Relaxed structures from a DFT study of In on Ce's site in CeO2 (Fm-3m)

They can include metastable forms and reference structures, such as a clean host or a free molecule. Learned potentials proposed many of the starting structures, and made any amorphous part.

A periodic cell (Ce19InO40, charge -1), relaxed in r2SCAN:
60
Lattice="-2.7188 5.4377 8.1565 8.1565 5.4377 2.7188 -8.1565 5.4377 -2.7188" pbc="T T T"
O -6.806 6.783 -1.374
In 0.001 0.001 0.001
Ce -2.7 2.693 0.001
Ce -5.449 5.434 -0.023
Ce 0.002 5.438 0.001
Ce -2.699 8.183 -0.001
O -1.347 9.532 1.349
O -4.074 4.074 1.359
O -1.358 4.081 1.357
O 1.358 4.077 1.36
O 4.075 4.08 1.367
O -6.793 6.795 1.354
O -4.075 6.8 1.359
O -1.357 6.801 1.357
O 1.357 6.798 1.362
O 4.075 6.799 1.364
O -4.074 9.518 1.364
O 1.353 9.522 1.354
Ce 0 2.697 2.7
Ce -2.722 5.439 2.715
Ce 2.716 5.437 2.724
Ce -5.437 8.156 2.718
Ce -0.001 8.184 2.702
Ce -2.695 10.879 2.708
O -1.364 4.077 4.077
O 1.36 4.076 4.078
O -4.082 6.795 4.081
O -1.364 6.797 4.073
O 1.359 6.802 4.077
O 4.08 6.793 4.08
O 6.808 6.793 4.075
O -9.529 9.532 4.091
O -6.799 9.52 4.075
O -4.077 9.514 4.08
O -1.355 9.518 4.083
O 1.363 9.519 4.079
O -4.077 12.241 4.082
O -1.35 12.235 4.085
Ce 2.722 8.157 5.438
Ce -5.43 10.877 5.434
Ce 0.007 10.876 5.444
Ce -0.025 5.439 5.45
Ce -2.718 8.13 5.456
Ce -2.717 13.618 5.459
O -4.065 6.782 6.812
O -1.365 6.795 6.802
O 1.358 6.794 6.795
O -6.79 9.518 6.791
O -4.074 9.512 6.798
O -1.36 9.518 6.799
O 1.36 9.512 6.799
O 4.077 9.521 6.801
O -6.793 12.235 6.793
O -4.074 12.232 6.801
O -1.358 12.238 6.802
O 1.358 12.241 6.797
Ce -0.018 8.135 8.158
Ce 2.732 10.877 8.183
Ce -0.019 13.62 8.159
O 4.083 9.52 9.521

A periodic cell (Ce19InO40, charge +1), relaxed in r2SCAN:
60
Lattice="-2.7188 5.4377 8.1565 8.1565 5.4377 2.7188 -8.1565 5.4377 -2.7188" pbc="T T T"
O -4.066 4.078 -1.34
O -4.208 6.83 -1.313
Ce -2.665 2.664 0.008
Ce 0.008 5.441 0.026
Ce -2.755 8.115 0.039
In -0.235 10.616 0.04
Ce -5.372 5.322 0.054
O -6.801 6.785 1.101
O -4.051 4.042 1.376
O 1.386 3.992 1.399
O -1.358 4.06 1.375
O 4.105 4.138 1.378
O -4.076 6.753 1.411
O -1.348 6.762 1.425
O 1.369 6.798 1.381
O -1.423 9.436 1.401
O -4.116 9.49 1.371
O 1.315 9.592 1.423
Ce 2.725 5.447 2.737
Ce -5.443 8.165 2.709
Ce -2.703 10.876 2.744
Ce -0.085 2.772 2.759
Ce -2.709 5.449 2.766
Ce 0.009 8.153 2.768
O -1.351 4.094 4.094
O 1.338 4.071 4.118
O 6.908 6.732 4.141
O -4.081 6.842 4.101
O 1.394 6.778 4.098
O 4.136 6.77 4.081
O -6.808 9.542 4.104
O -4.094 9.539 4.091
O -1.354 9.546 4.096
O 1.384 9.494 4.126
O -9.551 9.58 4.111
O -4.066 12.25 4.104
O -1.362 12.269 4.132
O -1.349 6.822 4.197
Ce -2.765 8.211 5.445
Ce -0.001 10.914 5.418
Ce 0.033 5.407 5.46
Ce 2.761 8.148 5.451
Ce -5.449 10.892 5.456
Ce -2.733 13.613 5.484
O 1.339 12.283 6.705
O -4.022 6.751 6.825
O 1.408 6.836 6.822
O -1.284 6.899 6.835
O -4.07 9.495 6.813
O 4.103 9.546 6.822
O -1.33 9.597 6.807
O 1.416 9.586 6.795
O -4.13 12.198 6.842
O -1.383 12.284 6.836
Ce 0.148 8.33 8.122
Ce 2.755 10.929 8.17
Ce -0.031 13.634 8.167
O -1.486 6.689 8.268
O 4.03 9.455 9.537
O 1.381 12.266 9.496

A periodic cell (Ce19InO40, charge +3), relaxed in r2SCAN:
60
Lattice="-2.7188 5.4377 8.1565 8.1565 5.4377 2.7188 -8.1565 5.4377 -2.7188" pbc="T T T"
O -4.077 4.093 -1.351
O -4.177 6.84 -1.341
Ce -2.664 2.692 -0.011
Ce -5.38 5.345 0.033
Ce 0.015 5.447 0.013
Ce -2.746 8.111 0.037
In -0.246 10.572 0.009
O 1.284 1.292 0.669
O -6.809 6.786 1.116
O -4.058 4.048 1.36
O 1.385 4.046 1.374
O -1.355 4.05 1.354
O -4.074 6.745 1.383
O 1.385 6.825 1.359
O -1.429 9.426 1.385
O -4.117 9.494 1.357
O 1.311 9.593 1.356
O -1.335 6.751 1.453
Ce -0.065 2.771 2.732
Ce 2.741 5.464 2.717
Ce -5.445 8.158 2.679
Ce -2.726 10.861 2.716
Ce -2.709 5.442 2.757
Ce -0.002 8.146 2.753
O -1.339 4.084 4.078
O 1.331 4.077 4.093
O 6.926 6.726 4.055
O 1.396 6.773 4.072
O 4.142 6.781 4.071
O -4.08 6.856 4.087
O -6.802 9.548 4.089
O -4.089 9.55 4.075
O -1.365 9.547 4.067
O 1.375 9.492 4.083
O -9.558 9.602 4.094
O -4.116 12.257 4.095
O -1.391 12.268 4.063
O -1.341 6.822 4.307
Ce 0.059 5.387 5.425
Ce -2.77 8.248 5.407
Ce 2.75 8.158 5.428
Ce -5.467 10.901 5.449
Ce -0.005 10.916 5.385
Ce -2.753 13.593 5.452
O 1.342 12.283 6.695
O -3.934 6.751 6.817
O 1.286 6.855 6.785
O -4.077 9.501 6.788
O -1.321 9.497 6.774
O 4.112 9.55 6.794
O 1.43 9.611 6.782
O -4.115 12.192 6.845
O -1.374 12.253 6.791
O -1.417 6.737 7.428
Ce 2.773 10.927 8.141
Ce -0.01 13.619 8.142
Ce 0.177 8.387 8.15
O 4.024 9.44 9.499
O 1.404 9.599 9.527
O 1.425 12.281 9.469

A periodic cell (Ce19InO40, atomic moments summing to 0.9 μB), relaxed in r2SCAN:
60
Lattice="-2.7188 5.4377 8.1565 8.1565 5.4377 2.7188 -8.1565 5.4377 -2.7188" pbc="T T T"
O -4.087 4.073 -1.353
O -6.816 6.771 -1.37
O -4.085 6.804 -1.353
In 0.001 0.002 0.002
Ce -2.704 2.702 0.015
Ce -5.439 5.441 -0.001
Ce 0.001 5.438 0.001
Ce -2.702 8.175 0.009
O -1.325 9.539 1.348
O -4.071 4.075 1.366
O -1.355 4.079 1.361
O 1.366 4.07 1.36
O -6.791 6.801 1.351
O -4.068 6.801 1.368
O -1.354 6.803 1.361
O 1.367 6.805 1.36
O -4.058 9.515 1.364
O 1.343 9.534 1.354
Ce -0.006 2.708 2.717
Ce -2.719 5.438 2.724
Ce 2.734 5.439 2.726
Ce -5.435 8.161 2.72
Ce -0.005 8.166 2.721
Ce -2.7 10.881 2.713
O -1.361 4.081 4.084
O 1.37 4.081 4.072
O -4.08 6.798 4.089
O -1.362 6.794 4.084
O 1.367 6.795 4.073
O 4.091 6.799 4.083
O 6.823 6.783 4.069
O -9.546 9.54 4.095
O -6.81 9.515 4.074
O -4.086 9.521 4.084
O -1.357 9.519 4.073
O 1.363 9.518 4.07
O -4.087 12.235 4.086
O -1.355 12.233 4.076
Ce -0.016 5.435 5.445
Ce -2.713 8.149 5.437
Ce 2.718 8.153 5.438
Ce -5.452 10.875 5.433
Ce 0.002 10.877 5.433
Ce -2.71 13.606 5.441
O -4.055 6.773 6.809
O -1.387 6.783 6.804
O 1.343 6.799 6.794
O -4.083 9.506 6.798
O -1.362 9.515 6.797
O 1.351 9.512 6.792
O 4.075 9.515 6.804
O -4.083 12.241 6.798
O -1.361 12.239 6.799
O 1.354 12.239 6.791
Ce -0.015 8.139 8.149
Ce -0.012 13.613 8.143
Ce 2.723 10.873 8.158
O 1.367 9.512 9.513
O 4.093 9.536 9.521
O 1.372 12.242 9.511

A periodic cell (Ce19InO40, charge +2, atomic moments summing to 0.9 μB), relaxed in r2SCAN:
60
Lattice="-2.7188 5.4377 8.1565 8.1565 5.4377 2.7188 -8.1565 5.4377 -2.7188" pbc="T T T"
O -4.075 4.087 -1.348
O -4.227 6.837 -1.326
Ce -2.662 2.671 -0.005
Ce 0.006 5.438 0.02
Ce -2.764 8.096 0.046
In -0.288 10.544 0.032
Ce -5.38 5.322 0.057
O -6.808 6.78 1.109
O -4.057 4.034 1.375
O -1.357 4.048 1.362
O 1.391 4 1.383
O 4.118 4.161 1.386
O -4.077 6.742 1.403
O 1.377 6.808 1.372
O -1.455 9.396 1.418
O -4.123 9.487 1.371
O 1.309 9.606 1.409
O -1.343 6.743 1.453
Ce 2.735 5.456 2.733
Ce -5.451 8.163 2.696
Ce -2.716 10.87 2.736
Ce -0.077 2.763 2.751
Ce -2.714 5.434 2.761
Ce 0.006 8.144 2.766
O -1.346 4.086 4.081
O 1.332 4.075 4.109
O 6.94 6.721 4.108
O 1.401 6.768 4.083
O 4.149 6.771 4.077
O -4.082 6.852 4.084
O -6.815 9.546 4.095
O -4.096 9.538 4.09
O -1.366 9.542 4.082
O 1.371 9.479 4.122
O -9.564 9.597 4.098
O -4.098 12.25 4.104
O -1.379 12.263 4.108
O -1.345 6.818 4.272
Ce 0.038 5.382 5.436
Ce -2.782 8.225 5.415
Ce -5.466 10.897 5.449
Ce -0.007 10.915 5.409
Ce 2.755 8.148 5.451
Ce -2.742 13.603 5.474
O 1.334 12.29 6.695
O -3.984 6.743 6.805
O 1.35 6.852 6.802
O -4.073 9.491 6.798
O 4.113 9.547 6.816
O -1.322 9.556 6.79
O 1.429 9.608 6.8
O -1.389 12.27 6.821
O -4.141 12.18 6.851
O -1.289 6.885 7.094
Ce 0.191 8.383 8.153
Ce 2.773 10.941 8.161
Ce -0.033 13.633 8.155
O -1.516 6.657 8.412
O 4.003 9.414 9.511
O 1.4 12.281 9.485

A periodic cell (Ce19InO40, charge +3), relaxed in r2SCAN:
60
Lattice="-2.7188 5.4377 8.1565 8.1565 5.4377 2.7188 -8.1565 5.4377 -2.7188" pbc="T T T"
O -4.075 4.052 -1.334
O -4.073 6.776 -1.349
O -6.763 6.888 -1.282
Ce -2.695 2.72 0.032
Ce -5.424 5.453 0.014
Ce -2.729 8.085 0.062
In 0.009 0.317 0.274
O -1.329 9.586 1.236
O 1.363 9.58 1.207
O 1.453 4.122 1.345
O -4.058 4.055 1.388
O -1.309 4.135 1.413
O -6.783 6.828 1.404
O -4.071 6.768 1.378
O -1.355 6.828 1.36
O 1.365 6.823 1.357
O -4.058 9.46 1.365
Ce -2.702 5.42 2.749
Ce 2.761 5.443 2.717
Ce -5.464 8.152 2.734
Ce -0.005 8.191 2.667
Ce -2.719 10.817 2.675
Ce 0.044 2.774 2.759
O -1.396 9.466 4.03
O 1.36 9.545 4.012
O -4.08 12.14 4.016
O -1.329 12.147 4.041
O 1.399 4.134 4.077
O -4.051 6.759 4.101
O -1.342 6.781 4.077
O 1.372 6.84 4.062
O 4.087 6.764 4.055
O 6.789 6.893 4.145
O -7.052 9.526 4.087
O -4.181 9.463 4.103
O -1.331 4.035 4.212
Ce -2.712 13.358 5.256
Ce 0.052 5.538 5.373
Ce 2.719 8.158 5.407
Ce -5.476 10.833 5.445
Ce 0.014 10.849 5.427
Ce -2.724 8.13 5.458
O -1.346 6.702 6.84
O 1.376 6.82 6.787
O -4.065 9.487 6.823
O -1.348 9.492 6.783
O 1.368 9.537 6.767
O 4.08 9.461 6.832
O -4.085 12.215 6.768
O 1.392 12.234 6.827
O -1.33 12.294 6.771
O -4.05 6.698 6.86
O -2.339 15.092 6.951
Ce 2.717 10.926 8.117
Ce 0.041 8.17 8.163
Ce -2.699 10.868 8.151
Ce 0.038 13.53 8.225
O 1.557 9.49 9.505
O 4.465 9.46 9.453
O 1.372 12.228 9.509

A periodic cell (Ce19InO40, charge +3, atomic moments summing to 1.7 μB), relaxed in r2SCAN:
60
Lattice="-2.7188 5.4377 8.1565 8.1565 5.4377 2.7188 -8.1565 5.4377 -2.7188" pbc="T T T"
In -8.124 5.671 -2.319
O -4.038 4.053 -1.324
O -4.071 6.776 -1.346
O -6.732 6.912 -1.255
Ce -5.412 5.437 0.009
Ce -2.665 2.755 0.067
Ce -2.743 8.081 0.071
O 1.411 9.568 1.247
O 1.457 4.133 1.342
O -4.078 9.465 1.347
O -1.348 9.564 1.274
O -4.045 4.069 1.387
O -1.3 4.141 1.415
O -6.789 6.824 1.408
O -4.061 6.772 1.386
O -1.335 6.821 1.352
O 1.425 6.817 1.356
Ce 2.789 5.448 2.712
Ce -5.467 8.149 2.729
Ce 0.015 8.194 2.66
Ce -2.734 10.819 2.651
Ce 0.048 2.775 2.762
Ce -2.699 5.43 2.752
O 4.09 6.783 4.045
O -1.39 9.491 4.028
O 1.36 9.532 4.027
O -4.128 12.153 4.009
O -1.349 12.153 4.037
O 1.398 4.131 4.072
O -4.07 6.783 4.095
O -1.327 6.804 4.071
O 1.377 6.823 4.051
O -7.052 9.524 4.083
O -4.175 9.485 4.085
O -1.327 4.043 4.217
O 6.778 6.906 4.163
Ce -2.729 13.355 5.239
Ce 0.055 5.516 5.336
Ce -2.717 8.193 5.398
Ce 2.705 8.156 5.4
Ce 0.017 10.865 5.422
Ce -5.491 10.842 5.451
O 1.275 6.825 6.786
O -4.06 9.479 6.811
O -1.336 9.502 6.774
O 1.372 9.54 6.769
O 4.077 9.468 6.801
O -4.089 12.193 6.758
O 1.387 12.223 6.823
O -1.333 12.322 6.771
O -3.844 6.675 6.864
O -1.509 6.663 6.861
O -2.512 15.05 6.963
Ce -2.69 10.886 8.143
Ce 2.716 10.889 8.057
Ce 0.036 8.194 8.192
Ce 0.072 13.541 8.247
O 4.349 9.392 9.446
O 1.543 9.493 9.489
O 1.503 12.228 9.498

A periodic cell (Ce19InO40, charge +2, atomic moments summing to 0.9 μB), relaxed in r2SCAN:
60
Lattice="-2.7188 5.4377 8.1565 8.1565 5.4377 2.7188 -8.1565 5.4377 -2.7188" pbc="T T T"
O -4.166 6.838 -1.342
Ce -2.665 2.678 -0.01
Ce -5.376 5.338 0.025
Ce 0.012 5.441 0.014
Ce -2.748 8.11 0.036
In -0.253 10.579 0.017
O 1.285 1.291 0.601
O -6.805 6.782 1.094
O -4.059 4.048 1.361
O 1.391 4.044 1.371
O -1.355 4.051 1.352
O 4.123 4.162 1.375
O -4.075 6.75 1.386
O 1.38 6.815 1.357
O -1.437 9.413 1.396
O -4.114 9.496 1.361
O 1.31 9.58 1.384
O -1.339 6.749 1.463
Ce -0.071 2.764 2.727
Ce 2.735 5.462 2.723
Ce -5.442 8.167 2.684
Ce -2.714 10.876 2.72
Ce -2.716 5.436 2.753
Ce 0.012 8.154 2.754
O -1.341 4.087 4.065
O 1.336 4.073 4.098
O 6.902 6.726 4.082
O 1.397 6.774 4.067
O 4.134 6.782 4.07
O -4.079 6.852 4.07
O -6.802 9.549 4.087
O -4.089 9.544 4.081
O -1.36 9.549 4.066
O 1.378 9.491 4.102
O -9.555 9.585 4.086
O -4.113 12.257 4.098
O -1.377 12.269 4.089
O -1.349 6.817 4.325
Ce 0.05 5.382 5.429
Ce -2.78 8.239 5.411
Ce 2.75 8.156 5.434
Ce -5.458 10.902 5.443
Ce -0.001 10.914 5.395
Ce -2.737 13.604 5.461
O 1.34 12.293 6.682
O -3.972 6.752 6.794
O 1.307 6.859 6.781
O -6.792 9.529 6.796
O -4.075 9.506 6.792
O -1.316 9.511 6.771
O 4.115 9.549 6.803
O 1.434 9.61 6.787
O -4.114 12.194 6.849
O -1.377 12.249 6.803
O -1.394 6.773 7.38
Ce 0.188 8.379 8.145
Ce 2.776 10.941 8.149
Ce -0.025 13.628 8.145
O 4.02 9.433 9.501
O 1.407 12.282 9.474

A periodic cell (Ce38InO78, charge -1), relaxed in r2SCAN:
117
Lattice="-8.1565 5.4377 8.1565 -8.1565 -8.1565 5.4377 8.1565 5.4377 8.1565" pbc="T T T"
In -0.001 0 0
O -1.349 -1.349 1.347
Ce -2.698 -0.002 2.696
O -4.081 -4.081 4.076
O -4.079 -1.363 4.078
O -1.359 -1.362 4.074
O -4.077 1.361 4.075
O -1.36 1.356 4.079
O 1.357 1.357 4.076
Ce -5.461 -5.46 5.439
Ce -2.723 -2.722 5.433
Ce -5.435 0.004 5.434
Ce -0.002 -0.002 5.435
Ce -2.723 2.717 5.436
Ce 2.721 2.718 5.436
O -6.811 -6.809 6.786
O -6.799 -4.082 6.799
O -4.079 -4.079 6.801
O -6.798 -1.359 6.797
O -4.079 -1.36 6.796
O -1.361 -1.36 6.798
O -6.799 1.362 6.795
O -4.08 1.359 6.793
O -1.359 1.358 6.798
O 1.357 1.358 6.798
O -6.811 4.091 6.808
O -4.082 4.079 6.798
O -1.362 4.077 6.8
O 1.358 4.076 6.799
O 4.079 4.081 6.798
Ce -8.159 -5.461 8.136
Ce -5.435 -2.723 8.159
Ce -8.158 0.001 8.154
Ce -2.723 0.003 8.16
Ce -5.461 2.74 8.155
Ce -0.001 2.715 8.162
Ce -2.724 5.438 8.158
Ce 2.722 5.437 8.155
O -9.52 -4.08 9.517
O -6.795 -4.08 9.518
O -4.076 -4.08 9.517
O -9.516 -1.361 9.516
O -6.798 -1.361 9.515
O -4.078 -1.356 9.516
O -1.358 -1.358 9.519
O -9.515 1.36 9.512
O -6.799 1.358 9.513
O -4.081 1.361 9.517
O -1.364 1.361 9.518
O 1.362 1.361 9.517
O -6.804 4.081 9.51
O -4.082 4.08 9.514
O -1.359 4.08 9.517
O 1.359 4.081 9.517
O 4.08 4.079 9.513
Ce -8.157 -2.725 10.871
Ce -2.696 -2.718 10.897
Ce -10.879 0.002 10.874
Ce -5.434 0.001 10.875
Ce 0.001 -0.02 10.899
Ce -8.157 2.738 10.851
Ce -2.724 2.717 10.876
Ce 2.722 2.717 10.876
Ce -5.462 5.436 10.854
Ce -0.001 5.444 10.879
O -12.236 -1.361 12.238
O -9.516 -1.362 12.233
O -6.797 -1.362 12.233
O -4.074 -1.361 12.236
O -1.347 -1.371 12.248
O -9.52 1.357 12.233
O -6.794 1.357 12.232
O -4.077 1.357 12.233
O -1.359 1.357 12.237
O 1.357 1.361 12.238
O -6.801 4.077 12.234
O -4.08 4.074 12.233
O -1.36 4.079 12.235
O 1.358 4.08 12.235
O -4.082 6.799 12.233
O -1.364 6.798 12.233
O 1.362 6.799 12.233
Ce -8.157 0.004 13.588
Ce -2.697 -0.022 13.596
Ce -5.435 2.716 13.59
Ce -0.001 2.718 13.596
Ce -2.724 5.441 13.591
Ce -0.001 8.18 13.614
O -1.355 -1.365 14.95
O -4.079 6.797 14.949
O -12.239 -1.361 14.953
O -9.517 -1.358 14.951
O -6.797 -1.359 14.95
O -4.079 -1.361 14.952
O -9.515 1.36 14.951
O -6.799 1.36 14.953
O -4.079 1.359 14.957
O -1.359 1.359 14.955
O -6.798 4.078 14.953
O -4.08 4.078 14.954
O -1.36 4.078 14.953
O -1.359 6.797 14.952
O -1.355 9.519 14.956
Ce -10.88 0 16.314
Ce -5.436 0.002 16.315
Ce -8.156 2.721 16.315
Ce -2.723 2.715 16.316
Ce -5.435 5.44 16.317
Ce -2.697 8.178 16.31
O -9.515 1.362 17.671
O -6.798 1.362 17.674
O -4.081 1.358 17.675
O -6.799 4.079 17.674
O -4.079 4.082 17.673
O -4.077 6.799 17.674
Ce -5.46 2.721 19.054
O -6.802 4.076 20.395

A periodic cell (Ce38InO78, charge +1), relaxed in r2SCAN:
117
Lattice="-8.1565 5.4377 8.1565 -8.1565 -8.1565 5.4377 8.1565 5.4377 8.1565" pbc="T T T"
O -1.436 -1.437 1.376
Ce -2.717 0 2.716
O 1.353 1.355 3.808
O -4.023 -4.024 4.047
O -4.068 -1.339 4.072
O -1.334 -1.336 4.076
O -4.084 1.362 4.076
O -1.372 1.381 4.116
Ce -5.287 -5.286 5.382
Ce -2.676 -2.676 5.438
Ce -5.437 0.005 5.43
Ce 0.001 0 5.425
Ce 2.716 2.72 5.406
O -6.921 -6.917 5.513
Ce -2.734 2.709 5.454
O 1.349 1.358 6.688
O -9.421 -6.849 6.845
O -6.76 -4.193 6.814
O -4.026 -4.024 6.782
O -6.796 -1.404 6.791
O -4.078 -1.335 6.795
O -1.349 -1.345 6.785
O -6.808 1.359 6.797
O -4.098 1.381 6.799
O -1.368 1.36 6.807
O -6.85 4.11 6.805
O -4.104 4.089 6.805
O -1.384 4.089 6.797
O 1.343 4.072 6.793
O 4.039 4.062 6.77
Ce -2.741 0.009 8.15
Ce -0.015 2.73 8.135
Ce -8.249 -5.385 8.184
Ce -5.441 -2.714 8.163
Ce -8.161 -0.006 8.153
Ce -5.487 2.752 8.156
O -9.533 -4.077 9.508
O -6.825 -4.064 9.53
O -4.094 -4.097 9.494
O -9.516 -1.372 9.509
O -4.089 -1.366 9.511
O -6.796 -1.341 9.51
O -1.372 -1.344 9.506
O -9.521 1.325 9.51
O -6.806 1.403 9.513
O -4.094 1.366 9.514
O -1.379 1.367 9.52
O 1.331 1.362 9.462
O -4.09 4.078 9.518
O -1.376 4.085 9.507
O 1.335 4.081 9.506
O 4.04 4.071 9.501
O -6.85 4.178 9.572
Ce 2.707 2.75 10.845
Ce -8.156 -2.708 10.885
Ce -2.718 -2.722 10.877
Ce -10.847 -0.007 10.853
Ce -5.428 0.008 10.875
Ce -0.056 0.022 10.856
Ce -8.151 2.721 10.878
Ce -2.719 2.703 10.872
Ce -5.385 5.346 10.911
Ce -0.009 5.437 10.873
O -9.493 -1.354 12.235
O -6.782 -1.361 12.23
O -4.056 -1.371 12.231
O -1.319 -1.413 12.233
O -12.183 -1.333 12.232
O -4.056 1.337 12.24
O -1.346 1.335 12.229
O -9.489 1.373 12.237
O -6.778 1.351 12.237
O 1.386 1.409 12.212
O -4.067 4.052 12.228
O -1.349 4.058 12.233
O 1.359 4.096 12.227
O -1.363 6.793 12.228
O 1.356 6.798 12.23
O -6.768 4.064 12.29
O -4.074 6.765 12.254
Ce -10.885 -2.705 13.591
Ce -5.442 -2.728 13.579
Ce -2.682 -0.05 13.586
Ce -8.152 0.007 13.594
Ce -5.427 2.688 13.615
Ce 0.014 2.711 13.583
Ce -2.708 5.425 13.602
Ce -0.004 8.152 13.594
O -6.803 -1.363 14.948
O -4.045 -1.372 14.945
O -1.358 1.347 14.948
O -1.353 4.057 14.947
O -1.43 9.445 14.937
O -9.566 -1.353 14.951
O -12.355 -1.322 14.978
O -4.068 1.338 14.957
O -9.494 1.367 14.961
O -6.789 1.356 14.958
O -6.801 4.075 15.005
O -4.08 4.067 14.952
O -4.102 6.779 14.951
O -1.371 6.761 14.95
Ce -10.877 -0.001 16.321
Ce -5.437 -0.013 16.307
Ce -8.157 2.717 16.328
Ce -2.735 2.722 16.305
Ce -5.451 5.425 16.318
Ce -2.767 8.112 16.302
In -0.255 10.618 16.32
O -4.085 1.349 17.681
O -9.522 1.361 17.672
O -6.79 1.352 17.67
O -4.082 4.058 17.661
O -4.102 6.775 17.666
O -6.802 4.078 17.769
Ce -5.418 2.664 19.022
O -6.713 4.164 20.399

A periodic cell (Ce38InO78, charge +3, atomic moments summing to 1.7 μB), relaxed in r2SCAN:
117
Lattice="-8.1565 5.4377 8.1565 -8.1565 -8.1565 5.4377 8.1565 5.4377 8.1565" pbc="T T T"
In 0.002 0.232 0.42
O -1.37 -1.296 1.308
Ce -2.73 0.008 2.738
O -4.079 -4.067 4.1
O -1.363 -1.351 4.06
O -4.083 -1.345 4.09
O -4.09 1.38 4.091
O -1.376 1.38 4.13
O 1.361 1.377 4.127
Ce -2.714 -2.715 5.434
Ce -5.417 -0.011 5.44
Ce -0.007 0.015 5.439
Ce -2.743 2.719 5.445
Ce 2.725 2.719 5.445
Ce -5.445 -5.402 5.483
O -4.092 -4.086 6.8
O -6.799 -4.006 6.804
O -4.081 -1.36 6.796
O -1.359 -1.366 6.81
O -6.806 -1.276 6.796
O -4.063 1.353 6.829
O -1.362 1.365 6.808
O 1.352 1.365 6.811
O -6.781 1.503 6.757
O -4.33 4.085 6.794
O -1.441 4.086 6.802
O 1.386 4.087 6.801
O 4.228 4.077 6.789
O -6.763 -6.684 6.904
Ce -2.709 0.006 8.141
Ce -0.01 2.711 8.147
Ce -8.161 -5.372 8.234
Ce -5.461 -2.686 8.155
Ce -8.169 0.025 8.154
Ce 2.739 5.437 8.16
Ce -5.394 2.667 8.252
O -6.765 4.136 9.421
O -9.522 -4.047 9.539
O -6.8 -4.046 9.537
O -4.09 -4.048 9.509
O -4.084 -1.356 9.518
O -1.377 -1.372 9.539
O -9.515 -1.323 9.516
O -6.808 -1.328 9.516
O -1.359 1.348 9.521
O -9.53 1.392 9.516
O -6.8 1.38 9.53
O -4.086 1.351 9.539
O 1.348 1.352 9.521
O -4.053 4.06 9.534
O -1.362 4.065 9.499
O 1.361 4.064 9.501
O 4.061 4.058 9.527
Ce -2.773 -2.689 10.784
Ce -0.005 5.369 10.801
Ce -8.163 -2.693 10.88
Ce -10.875 0.012 10.9
Ce -5.446 0.008 10.904
Ce -0.005 0.015 10.854
Ce -2.714 2.707 10.895
Ce 2.705 2.707 10.896
Ce -8.165 2.751 10.866
Ce -5.429 5.448 10.897
O -9.541 -1.356 12.23
O -6.768 -1.357 12.231
O -3.974 -1.355 12.216
O -12.323 -1.343 12.216
O -1.369 1.293 12.235
O 1.359 1.276 12.238
O -9.516 1.368 12.23
O -1.365 4.027 12.233
O 1.358 4.021 12.233
O -6.804 4.089 12.196
O -4.086 4.082 12.247
O -1.378 6.715 12.158
O 1.362 6.711 12.159
O -4.082 6.813 12.242
O -1.168 -1.497 12.324
O -6.807 1.369 12.252
O -4.088 1.363 12.259
Ce -0.018 7.939 13.383
Ce -10.91 -2.715 13.596
Ce -8.161 -0.002 13.597
Ce -2.713 0.034 13.644
Ce -5.453 2.719 13.595
Ce -0.005 2.728 13.597
Ce -2.749 5.415 13.601
O -12.236 -1.364 14.944
O -9.532 -1.374 14.916
O -6.794 -1.373 14.917
O -6.812 4.072 14.949
O -1.38 6.808 14.919
O -1.128 9.405 14.883
O -4.091 -1.363 14.951
O -4.073 1.348 14.956
O -9.517 1.357 14.956
O -6.801 1.354 15.009
O -1.361 1.413 14.962
O -4.091 4.075 14.954
O -1.362 4.106 14.953
O -4.099 6.796 14.984
O -1.4 -1.253 15.063
O 0.174 9.616 15.134
Ce -10.898 -0.006 16.28
Ce -5.422 -0.01 16.295
Ce -8.166 2.708 16.306
Ce -2.706 2.744 16.309
Ce -5.458 5.447 16.293
Ce -2.772 8.116 16.4
O -9.538 1.32 17.667
O -4.073 1.391 17.663
O -6.795 4.072 17.676
O -4.083 4.088 17.671
O -4.084 6.795 17.693
O -6.783 1.309 17.791
Ce -5.393 2.768 18.932
O -6.955 3.891 20.461
